Cubic Li2PtCd from first principles

This crystal was modelled from Li2PtGa (F-43m) by replacing Ga by Cd.

How was it computed?
We optimised the atoms and lattice with plane-wave PBE in our DFT code, keeping the symmetry. For comparison we relaxed it with the machine-learned potential PET-OMAD-S, r2SCAN (our DFT code) and PBEsol (GPAW).

Computing times, on virtual CPUs of a shared Intel Xeon (Granite Rapids) server
Method | k-points | One run
PBE (our DFT code) | 11×11×11 | 22 s on 1 CPU
PBEsol (GPAW) | 11×11×11 | not given
r2SCAN (our DFT code) | 11×11×11 | 13 s on 1 CPU
PET-OMAD-S | n/a | under 1 s on 1 CPU
One run is the wall time to compute the 4-atom cell from scratch, at fixed geometry with those k-points, plus any analysis of its bands, orbitals and charges, which differs between methods.

The density of states is a broadened average over interpolated bands, and can be 20% or more from the value at the Fermi level itself. The Fermi velocity is from interpolated bands, which at times puts it 10 to 20% too low.

Where are the atoms?
Cubic, F-43m (No. 216), with a = 6.381 Å
Li 4b (0, 0, 1/2), 4d (1/4, 1/4, 3/4)
Cd 4c (1/4, 1/4, 1/4)
Pt 4a (0, 0, 0)

What is known of its stability?
At 0 K, PBE finds no imaginary vibration at the zone centre.

What does the calculation predict?
Property | PBE | PET-OMAD-S | r2SCAN | PBEsol
Formation energy (eV/atom) | −0.462 | −0.421 | −0.485 | −0.424
Volume per atom (Å³) | 16.24 | 15.58 | 15.80 | 15.56
Bulk modulus (GPa) | 66 | 74 | 73 | 75
Density of states at E_F (states/eV per atom) | 0.31 | n/a | 0.29 | 0.31
Shear modulus (GPa) | 12 | 12 | 14 | 16
Highest phonon at Γ (cm⁻¹) | 349 | 360 | 361 | 373
Mean Fermi velocity (10⁵ m/s) | 7.6 | n/a | 8.1 | 7.9

It has no band gap in PBE.